Relaxed structures: MgBi2O6

In MgBi2O6, one Mg atom in 4 was replaced by Ti or Mo. All runs used one cell of 36 atoms, in which the atoms and the lattice relaxed.

MgBi2O6 (P42/mnm), relaxed in mBEEF (VASP):
{"group": "P4_2/mnm", "cell": {"a": 4.863, "c": 9.748}, "sites": [["Bi", "4e", 0, 0, 0.3327], ["Mg", "2a", 0, 0, 0], ["O", "4g", 0.1959, 0.1959, 0.5], ["O", "8j", 0.1923, 0.1923, 0.1654]]}

Ti substituting for Mg in MgBi2O6 (P42/mnm), 1 in 4, relaxed in r2SCAN (our DFT code):
{"group": "Immm", "cell": {"a": 6.866, "b": 6.88, "c": 19.749}, "sites": [["Bi", "4i", 0, 0, 0.1692], ["Bi", "4i", 0, 0, 0.3351], ["Bi", "4j", 0, 0.5, 0.0845], ["Bi", "4j", 0, 0.5, 0.4184], ["Mg", "2c", 0, 0, 0.5], ["Mg", "4j", 0, 0.5, 0.2506], ["O", "4g", 0, 0.2973, 0], ["O", "4h", 0, 0.3022, 0.5], ["O", "8l", 0, 0.3079, 0.1667], ["O", "8l", 0, 0.3104, 0.3356], ["O", "8m", 0.1863, 0, 0.0751], ["O", "8m", 0.1938, 0, 0.4189], ["O", "8m", 0.1979, 0, 0.2524], ["Ti", "2a", 0, 0, 0]]}

Ti substituting for Mg in MgBi2O6 (P42/mnm), 1 in 4, relaxed in PBEsol (our DFT code):
{"group": "Immm", "cell": {"a": 6.876, "b": 6.879, "c": 19.8}, "sites": [["Bi", "4i", 0, 0, 0.1689], ["Bi", "4i", 0, 0, 0.3347], ["Bi", "4j", 0, 0.5, 0.0844], ["Bi", "4j", 0, 0.5, 0.4184], ["Mg", "2c", 0, 0, 0.5], ["Mg", "4j", 0, 0.5, 0.2507], ["O", "4g", 0, 0.2963, 0], ["O", "4h", 0, 0.3015, 0.5], ["O", "8l", 0, 0.3083, 0.1672], ["O", "8l", 0, 0.3108, 0.3351], ["O", "8m", 0.1847, 0, 0.075], ["O", "8m", 0.1932, 0, 0.4189], ["O", "8m", 0.1982, 0, 0.2518], ["Ti", "2a", 0, 0, 0]]}

Ti substituting for Mg in MgBi2O6 (P42/mnm), 1 in 4, relaxed in r2SCAN+SOC (our DFT code):
{"group": "Immm", "cell": {"a": 6.866, "b": 6.878, "c": 19.754}, "sites": [["Bi", "4i", 0, 0, 0.1693], ["Bi", "4i", 0, 0, 0.3352], ["Bi", "4j", 0, 0.5, 0.0846], ["Bi", "4j", 0, 0.5, 0.4184], ["Mg", "2c", 0, 0, 0.5], ["Mg", "4j", 0, 0.5, 0.2506], ["O", "4g", 0, 0.2973, 0], ["O", "4h", 0, 0.3021, 0.5], ["O", "8l", 0, 0.3082, 0.1668], ["O", "8l", 0, 0.3106, 0.3355], ["O", "8m", 0.1864, 0, 0.075], ["O", "8m", 0.1937, 0, 0.419], ["O", "8m", 0.1979, 0, 0.2525], ["Ti", "2a", 0, 0, 0]]}

Ti substituting for Mg in MgBi2O6 (P42/mnm), 1 in 4, relaxed in mBEEF (VASP):
{"group": "Immm", "cell": {"a": 6.901, "b": 6.902, "c": 19.701}, "sites": [["Bi", "4i", 0, 0, 0.1692], ["Bi", "4i", 0, 0, 0.3352], ["Bi", "4j", 0, 0.5, 0.0848], ["Bi", "4j", 0, 0.5, 0.4182], ["Mg", "2c", 0, 0, 0.5], ["Mg", "4j", 0, 0.5, 0.2507], ["O", "4g", 0, 0.2974, 0], ["O", "4h", 0, 0.3027, 0.5], ["O", "8l", 0, 0.3074, 0.1671], ["O", "8l", 0, 0.3107, 0.3353], ["O", "8m", 0.1855, 0, 0.0752], ["O", "8m", 0.1936, 0, 0.4188], ["O", "8m", 0.1974, 0, 0.2522], ["Ti", "2a", 0, 0, 0]]}

Ti substituting for Mg in MgBi2O6 (P42/mnm), 1 in 4, relaxed in HSE06 (our DFT code):
{"group": "Immm", "cell": {"a": 6.842, "b": 6.876, "c": 19.618}, "sites": [["Bi", "4i", 0, 0, 0.1694], ["Bi", "4i", 0, 0, 0.3361], ["Bi", "4j", 0, 0.5, 0.0844], ["Bi", "4j", 0, 0.5, 0.4188], ["Mg", "2c", 0, 0, 0.5], ["Mg", "4j", 0, 0.5, 0.2501], ["O", "4g", 0, 0.3004, 0], ["O", "4h", 0, 0.304, 0.5], ["O", "8l", 0, 0.3073, 0.1652], ["O", "8l", 0, 0.3101, 0.3369], ["O", "8m", 0.188, 0, 0.0742], ["O", "8m", 0.1945, 0, 0.4187], ["O", "8m", 0.1956, 0, 0.2538], ["Ti", "2a", 0, 0, 0]]}

Mo substituting for Mg in MgBi2O6 (P42/mnm), 1 in 4, relaxed in r2SCAN (our DFT code):
{"group": "Immm", "cell": {"a": 6.915, "b": 6.916, "c": 19.918}, "sites": [["Bi", "4i", 0, 0, 0.1726], ["Bi", "4i", 0, 0, 0.3362], ["Bi", "4j", 0, 0.5, 0.0818], ["Bi", "4j", 0, 0.5, 0.4126], ["Mg", "2c", 0, 0, 0.5], ["Mg", "4j", 0, 0.5, 0.2493], ["Mo", "2a", 0, 0, 0], ["O", "4e", 0.2186, 0.5, 0.5], ["O", "4f", 0.1964, 0.5, 0], ["O", "8l", 0, 0.1841, 0.0737], ["O", "8l", 0, 0.1915, 0.4189], ["O", "8l", 0, 0.1974, 0.2545], ["O", "8m", 0.1893, 0.5, 0.1643], ["O", "8m", 0.1923, 0.5, 0.3312]]}

Mo substituting for Mg in MgBi2O6 (P42/mnm), 1 in 4, relaxed in PBEsol (our DFT code):
{"group": "Immm", "cell": {"a": 6.919, "b": 6.927, "c": 19.953}, "sites": [["Bi", "4i", 0, 0, 0.1724], ["Bi", "4i", 0, 0, 0.336], ["Bi", "4j", 0, 0.5, 0.0817], ["Bi", "4j", 0, 0.5, 0.4129], ["Mg", "2c", 0, 0, 0.5], ["Mg", "4j", 0, 0.5, 0.2493], ["Mo", "2a", 0, 0, 0], ["O", "4e", 0.2185, 0.5, 0.5], ["O", "4f", 0.1971, 0.5, 0], ["O", "8l", 0, 0.1829, 0.0732], ["O", "8l", 0, 0.1911, 0.4191], ["O", "8l", 0, 0.1978, 0.2542], ["O", "8m", 0.1888, 0.5, 0.1647], ["O", "8m", 0.1917, 0.5, 0.3311]]}

Mo substituting for Mg in MgBi2O6 (P42/mnm), 1 in 4, relaxed in r2SCAN+SOC (our DFT code):
{"group": "Immm", "cell": {"a": 6.915, "b": 6.916, "c": 19.922}, "sites": [["Bi", "4i", 0, 0, 0.1727], ["Bi", "4i", 0, 0, 0.3362], ["Bi", "4j", 0, 0.5, 0.0817], ["Bi", "4j", 0, 0.5, 0.4125], ["Mg", "2c", 0, 0, 0.5], ["Mg", "4j", 0, 0.5, 0.2491], ["Mo", "2a", 0, 0, 0], ["O", "4e", 0.2187, 0.5, 0.5], ["O", "4f", 0.1964, 0.5, 0], ["O", "8l", 0, 0.1843, 0.0736], ["O", "8l", 0, 0.1914, 0.419], ["O", "8l", 0, 0.1973, 0.2545], ["O", "8m", 0.189, 0.5, 0.1643], ["O", "8m", 0.1918, 0.5, 0.331]]}

Mo substituting for Mg in MgBi2O6 (P42/mnm), 1 in 4, relaxed in mBEEF (VASP):
{"group": "Immm", "cell": {"a": 6.939, "b": 6.95, "c": 19.863}, "sites": [["Bi", "4i", 0, 0, 0.1727], ["Bi", "4i", 0, 0, 0.3364], ["Bi", "4j", 0, 0.5, 0.0818], ["Bi", "4j", 0, 0.5, 0.4123], ["Mg", "2c", 0, 0, 0.5], ["Mg", "4j", 0, 0.5, 0.2492], ["Mo", "2a", 0, 0, 0], ["O", "4e", 0.2197, 0.5, 0.5], ["O", "4f", 0.1959, 0.5, 0], ["O", "8l", 0, 0.1834, 0.0733], ["O", "8l", 0, 0.1916, 0.419], ["O", "8l", 0, 0.1968, 0.2543], ["O", "8m", 0.1888, 0.5, 0.1644], ["O", "8m", 0.1923, 0.5, 0.3309]]}
